Relaxed structures: HfTiSe2Te2

One point defect at a time was put into HfTiSe2Te2: Hf-on-Ti antisite; Se vacancy (next to 3 Hf); Te-on-Se antisite (next to 3 Ti). The perfect cell has 24 atoms. Its lattice was held, and the atoms relaxed.

HfTiSe2Te2 (P3m1), relaxed in r2SCAN+D3(BJ) (VASP):
{"group": "P3m1", "cell": {"a": 3.759, "c": 12.862}, "sites": [["Hf", "1a", 0, 0, 0.4922], ["Se", "1b", "1/3", "2/3", 0.3753], ["Se", "1b", "1/3", "2/3", 0.8824], ["Te", "1c", "2/3", "1/3", 0.1253], ["Te", "1c", "2/3", "1/3", 0.6375], ["Ti", "1a", 0, 0, 0.9873]]}

A neutral Hf-on-Ti antisite in HfTiSe2Te2 (P3m1), 24-atom cell, relaxed in r2SCAN+D3(BJ) (VASP):
{"group": "P3m1", "cell": {"a": 7.518, "c": 12.862}, "sites": [["Hf", "1a", 0, 0, 0.492], ["Hf", "1a", 0, 0, 0.9852], ["Hf", "3d", 0, 0.5, 0.4918], ["Se", "1c", "2/3", "1/3", 0.3752], ["Se", "1c", "2/3", "1/3", 0.8836], ["Se", "3d", 0.1666, 0.3331, 0.3749], ["Se", "3d", 0.1716, 0.3432, 0.8791], ["Te", "1b", "1/3", "2/3", 0.1263], ["Te", "1b", "1/3", "2/3", 0.6366], ["Te", "3d", 0.3336, 0.1668, 0.6371], ["Te", "3d", 0.3392, 0.1696, 0.1284], ["Ti", "3d", 0.5003, 0.0006, 0.9892]]}

A neutral Hf-on-Ti antisite in HfTiSe2Te2 (P3m1), 24-atom cell, relaxed in PBE+D3(BJ) (VASP):
{"group": "P3m1", "cell": {"a": 7.376, "c": 12.575}, "sites": [["Hf", "1a", 0, 0, 0.4919], ["Hf", "1a", 0, 0, 0.9859], ["Hf", "3d", 0.0001, 0.5001, 0.4915], ["Se", "1c", "2/3", "1/3", 0.3681], ["Se", "1c", "2/3", "1/3", 0.8775], ["Se", "3d", 0.1666, 0.3332, 0.3676], ["Se", "3d", 0.172, 0.344, 0.873], ["Te", "1b", "1/3", "2/3", 0.1319], ["Te", "1b", "1/3", "2/3", 0.6439], ["Te", "3d", 0.3339, 0.1669, 0.6446], ["Te", "3d", 0.3399, 0.17, 0.1345], ["Ti", "3d", 0.5002, 0.0005, 0.9891]]}

A neutral Se vacancy (next to 3 Hf) in HfTiSe2Te2 (P3m1), 24-atom cell, relaxed in r2SCAN+D3(BJ) (VASP):
{"group": "P3m1", "cell": {"a": 7.518, "c": 12.862}, "sites": [["Hf", "1b", "1/3", "2/3", 0.4949], ["Hf", "3d", 0.3297, 0.1648, 0.4944], ["Se", "1a", 0, 0, 0.8813], ["Se", "3d", 0.0011, 0.5005, 0.8816], ["Se", "3d", 0.5009, 0.0017, 0.3766], ["Te", "1c", "2/3", "1/3", 0.1241], ["Te", "1c", "2/3", "1/3", 0.6359], ["Te", "3d", 0.1655, 0.331, 0.1252], ["Te", "3d", 0.1663, 0.3326, 0.6382], ["Ti", "1b", "1/3", "2/3", 0.9884], ["Ti", "3d", 0.3335, 0.1667, 0.9864]]}

A neutral Se vacancy (next to 3 Hf) in HfTiSe2Te2 (P3m1), 24-atom cell, relaxed in PBE+D3(BJ) (VASP):
{"group": "P3m1", "cell": {"a": 7.376, "c": 12.575}, "sites": [["Hf", "1b", "1/3", "2/3", 0.4939], ["Hf", "3d", 0.3285, 0.1643, 0.4941], ["Se", "1a", 0, 0, 0.875], ["Se", "3d", 0.0016, 0.5008, 0.8754], ["Se", "3d", 0.5012, 0.0023, 0.3695], ["Te", "1c", "2/3", "1/3", 0.1291], ["Te", "1c", "2/3", "1/3", 0.641], ["Te", "3d", 0.1649, 0.3298, 0.1306], ["Te", "3d", 0.1664, 0.3328, 0.6458], ["Ti", "1b", "1/3", "2/3", 0.9892], ["Ti", "3d", 0.3336, 0.1668, 0.9858]]}

A neutral Te-on-Se antisite (next to 3 Ti) in HfTiSe2Te2 (P3m1), 24-atom cell, relaxed in r2SCAN+D3(BJ) (VASP):
{"group": "P3m1", "cell": {"a": 7.518, "c": 12.862}, "sites": [["Hf", "1b", "1/3", "2/3", 0.4885], ["Hf", "3d", 0.3332, 0.1666, 0.491], ["Se", "1a", 0, 0, 0.3744], ["Se", "3d", 0.0007, 0.5004, 0.8849], ["Se", "3d", 0.5006, 0.0012, 0.3733], ["Te", "1a", 0, 0, 0.8666], ["Te", "1c", "2/3", "1/3", 0.1316], ["Te", "1c", "2/3", "1/3", 0.6366], ["Te", "3d", 0.166, 0.332, 0.1273], ["Te", "3d", 0.1678, 0.3356, 0.6351], ["Ti", "1b", "1/3", "2/3", 0.9909], ["Ti", "3d", 0.3423, 0.1712, 0.9921]]}

A neutral Te-on-Se antisite (next to 3 Ti) in HfTiSe2Te2 (P3m1), 24-atom cell, relaxed in PBE+D3(BJ) (VASP):
{"group": "P3m1", "cell": {"a": 7.376, "c": 12.575}, "sites": [["Hf", "1b", "1/3", "2/3", 0.4882], ["Hf", "3d", 0.3331, 0.1666, 0.4912], ["Se", "1a", 0, 0, 0.3675], ["Se", "3d", 0.0008, 0.5004, 0.8784], ["Se", "3d", 0.5007, 0.0015, 0.3661], ["Te", "1a", 0, 0, 0.8619], ["Te", "1c", "2/3", "1/3", 0.1372], ["Te", "1c", "2/3", "1/3", 0.6445], ["Te", "3d", 0.166, 0.3319, 0.1326], ["Te", "3d", 0.1681, 0.3362, 0.6428], ["Ti", "1b", "1/3", "2/3", 0.9906], ["Ti", "3d", 0.3432, 0.1716, 0.9921]]}
